Computed properties of TiRe2S4Se2 (P3m1)

This crystal was derived from NbMo2S4Se2 (P3m1) by replacing Mo by Re, then replacing Nb by Ti.

The geometry is from r2SCAN+D3(BJ) (VASP, 450 eV cutoff) under symmetry constraints. Single-point runs followed with RPA@r2SCAN (VASP). Values from rev-vdW-DF2 (VASP) follow a separate relaxation.

Computing times, on virtual CPUs of a shared Intel Xeon server
Method | k-points | One run
r2SCAN+D3(BJ) (VASP) | 11×11×2 | not given
r2SCAN+D3(BJ) (GPAW) | 11×11×2 | 2.5 min on 8 CPUs
rev-vdW-DF2 (VASP) | 11×11×2 | not given
RPA@r2SCAN (VASP) | n/a | not given
PBEsol+DMFT (w2dynamics) | 12×12×2 | not given
One run is the wall time to compute the 9-atom cell from scratch, at fixed geometry with those k-points, plus any analysis of its bands, orbitals and charges, which differs between methods. The RPA's time for a cell covers about twenty starts of its program, on the primitive cell and several k-meshes, which count as one run. DMFT's k-points and times are for primitive cells, which can have fewer atoms, and one run covers its bands and all the iterations of its loop.

A machine-learned potential finds that this structure, once disturbed, distorts and gains at least 50 meV per atom. The formation energy's elemental references include the S8 molecule. The RPA's numerical error is about 5 meV per atom in a crystal with a clear gap and 15 in one without, or at times three times that, so it doesn't resolve smaller differences. The density of states is a broadened average over interpolated bands, and can be 20% or more from the value at the Fermi level itself.

data_TiRe2S4Se2
_symmetry_space_group_name_H-M 'P3m1'
_symmetry_Int_Tables_number 156
_cell_length_a 3.334
_cell_length_b 3.334
_cell_length_c 18.702
_cell_angle_alpha 90
_cell_angle_beta 90
_cell_angle_gamma 120
loop_
_atom_site_label
_atom_site_fract_x
_atom_site_fract_y
_atom_site_fract_z
S1 0 0 0.5956
S2 0 0 0.7484
S3 0.3333 0.6667 0.28
S4 0.3333 0.6667 0.4326
Se1 0.3333 0.6667 0.0872
Se2 0.3333 0.6667 0.9122
Ti1 0 0 0.9999
Re1 0 0 0.3564
Re2 0.3333 0.6667 0.6717

Method | Formation energy (eV/atom) | Volume per atom (Å³) | Density of states at E_F (states/eV per atom)
r2SCAN+D3(BJ) | −0.630 | 20.00 | 0.54
rev-vdW-DF2 | −0.578 | 19.90 | 0.64
RPA@r2SCAN | −0.580 | n/a | n/a

It has no band gap in r2SCAN+D3(BJ), and the states at the Fermi level are mainly Re d. Dynamical mean-field theory (PBEsol+DMFT in w2dynamics; U = 3.7 eV and J = 0.57 eV on Ti d; a static U of 3 eV on S p and 3 eV on Se p) describes the paramagnet at 600 K. Such results depend on U and J, and some true Mott insulators stay metals. The paramagnet is a Fermi liquid. It has a mass enhancement of 1.0 and no large unscreened d moment.